Computed properties of Sr2Cu2SnGe3 (Amm2)

Sr2Cu2SnGe3 was derived from SrPdSi2 (Cmcm) by replacing Pd by Cu, then replacing 75% of the Si by Ge in an ordered pattern, then replacing Si by Sn.

Method
We optimised the atoms and lattice with plane-wave r2SCAN in our DFT code, keeping the symmetry. For comparison we relaxed it with PBEsol (our DFT code) and the machine-learned potential PET-OMAD-S.

Computing times, on virtual CPUs of a shared AMD EPYC server
Method | k-points | One run
r2SCAN (our DFT code) | 8×9×4 | 3.1 min on 1 CPU
r2SCAN (VASP) | 8×9×4 | not given
PBEsol (our DFT code) | 8×9×4 | 1.8 min on 1 CPU
LAK (VASP) | 8×9×4 | not given
OFR2 (VASP) | 8×9×4 | not given
HISS (our DFT code) | 7×7×3 | 1.9 min on 4 CPUs
HSE06 (our DFT code) | 7×7×3 | 1.8 min on 4 CPUs
PET-OMAD-S | n/a | under 1 s on 1 CPU
One run is the wall time to compute the 8-atom cell from scratch, at fixed geometry with those k-points, plus any analysis of its bands, orbitals and charges, which differs between methods.

The density of states is a broadened average over interpolated bands, and can be 20% or more from the value at the Fermi level itself.

Structure
The crystal is orthorhombic (Amm2). Its primitive cell in POSCAR format:
Sr2Cu2SnGe3
1.0
4.4659 0 0
0 0 4.3038
-2.233 -9.1269 0
Sn Ge Sr Cu
1 3 2 2
Direct
0.5389 0.25 0.0778
0.4535 0.75 0.907
0.2509 0.25 0.5018
0.751 0.75 0.5021
0.8878 0.25 0.7757
0.1144 0.75 0.2288
0.6833 0.25 0.3665
0.3201 0.75 0.6402

Stability
At 0 K, PBEsol finds no imaginary vibration at the zone centre.

Properties
Property | r2SCAN | PBEsol | PET-OMAD-S
Formation energy (eV/atom) | −0.442 | −0.451 | −0.449
Volume per atom (Å³) | 21.93 | 21.31 | 21.31
Bulk modulus (GPa) | n/a | 64 | 59
Density of states at E_F (states/eV per atom) | 0.33 | 0.35 | n/a
Shear modulus (GPa) | n/a | 35 | 33
Debye temperature from elasticity (K) | n/a | 282 | 274
Highest phonon at Γ (cm⁻¹) | n/a | 227 | 222

It has no band gap in r2SCAN. It has none in HISS or HSE06 either.